Relaxed structures: Ba2MnO4

In Ba2MnO4, every O atom was replaced by S or Se. Each began in the structure of Ba2MnO4, and the atoms and the lattice relaxed within its symmetry.

Ba2MnO4 (I4/mmm), spin-polarized, relaxed in r2SCAN (VASP):
{"group": "I4/mmm", "cell": {"a": 3.924, "c": 13.25}, "sites": [["Ba", "4e", 0, 0, 0.3562], ["Mn", "2a", 0, 0, 0], ["O", "4c", 0, 0.5, 0], ["O", "4e", 0, 0, 0.145]]}

Ba2MnO4 (I4/mmm), spin-polarized, relaxed in PBEsol (VASP):
{"group": "I4/mmm", "cell": {"a": 3.886, "c": 13.112}, "sites": [["Ba", "4e", 0, 0, 0.3562], ["Mn", "2a", 0, 0, 0], ["O", "4c", 0, 0.5, 0], ["O", "4e", 0, 0, 0.1463]]}

Ba2MnS4 (Fmmm), spin-polarized, not the ground state, relaxed in PBEsol (VASP):
{"group": "Fmmm", "cell": {"a": 6.514, "b": 6.515, "c": 15.328}, "sites": [["Ba", "8i", 0, 0, 0.3581], ["Mn", "4a", 0, 0, 0], ["S", "8e", 0.25, 0.25, 0], ["S", "8i", 0, 0, 0.1566]]}

Ba2MnSe4 (started in I4/mmm), spin-polarized, not the ground state, relaxed in PBEsol (VASP) (doubtful: it relaxed to a cell whose proportions differ from the given one's by over 8%):
{"group": "Fmmm", "cell": {"a": 6.836, "b": 6.839, "c": 16.028}, "sites": [["Ba", "8i", 0, 0, 0.3576], ["Mn", "4a", 0, 0, 0], ["Se", "8e", 0.25, 0.25, 0], ["Se", "8i", 0, 0, 0.1587]]}
